Relaxed structures: ZrNbN2

Shear strain was applied to ZrNbN2 between [11-20] and [1-100]. The strain is the decrease of the right angle between them, in hundredths of a radian. Indices refer to the conventional cell of the ordered crystal (P3m1). On the cubic axes of the simpler crystal in which Zr and Nb aren't told apart, [11-20] is of the type <110> and [1-100] is of the type <211>. Only the atoms relaxed in the strained cells.

ZrNbN2 (P3m1), unstable to distortion according to a learned potential, relaxed in PBE (VASP):
{"group": "P3m1", "cell": {"a": 3.194, "c": 15.523}, "sites": [["N", "1a", 0, 0, 0.3343], ["N", "1a", 0, 0, 0.8292], ["N", "1b", "1/3", "2/3", 0.001], ["N", "1b", "1/3", "2/3", 0.4951], ["N", "1c", "2/3", "1/3", 0.1746], ["N", "1c", "2/3", "1/3", 0.666], ["Nb", "1b", "1/3", "2/3", 0.2545], ["Nb", "1b", "1/3", "2/3", 0.7482], ["Nb", "1c", "2/3", "1/3", 0.414], ["Zr", "1a", 0, 0, 0.0883], ["Zr", "1a", 0, 0, 0.5811], ["Zr", "1c", "2/3", "1/3", 0.9139]]}

ZrNbN2 (P3m1), +2.25% shear strain between [11-20] and [1-100], relaxed in PBE (VASP):
12
Lattice="1.6279 2.7837 0 1.5657 -2.7478 0 0 0 -15.5239" pbc="T T T"
Zr 1.584 -0.904 -14.186
N 1.605 0.94 -12.872
Nb 3.191 0.036 -11.616
N 1.585 -0.904 -10.339
Zr 1.608 0.94 -9.021
N 3.19 0.035 -7.686
Nb 1.578 -0.906 -6.431
N 1.608 0.94 -5.19
Nb 0.011 0.002 -3.947
N 1.592 -0.903 -2.709
Zr 1.61 0.94 -1.371
N 0 0 -0.014

ZrNbN2 (P3m1), +4.5% shear strain between [11-20] and [1-100], relaxed in PBE (VASP):
12
Lattice="1.6591 2.8017 0 1.5346 -2.7299 0 0 0 -15.5239" pbc="T T T"
Zr 1.571 -0.886 -14.185
N 1.614 0.957 -12.871
Nb 3.189 0.071 -11.617
N 1.573 -0.886 -10.34
Zr 1.618 0.959 -9.022
N 3.187 0.07 -7.686
Nb 1.559 -0.892 -6.431
N 1.619 0.958 -5.19
Nb 0.02 0.007 -3.945
N 1.586 -0.884 -2.709
Zr 1.623 0.958 -1.37
N 0.001 0 -0.014

ZrNbN2 (P3m1), +6.75% shear strain between [11-20] and [1-100], relaxed in PBE (VASP):
12
Lattice="1.6902 2.8197 0 1.5035 -2.7119 0 0 0 -15.5239" pbc="T T T"
Zr 1.558 -0.868 -14.184
N 1.623 0.975 -12.871
Nb 3.188 0.106 -11.617
N 1.562 -0.868 -10.341
Zr 1.63 0.977 -9.026
N 3.185 0.104 -7.688
Nb 1.543 -0.88 -6.43
N 1.63 0.976 -5.19
Nb 0.026 0.012 -3.947
N 1.58 -0.864 -2.708
Zr 1.636 0.976 -1.368
N 0.001 0.001 -0.014
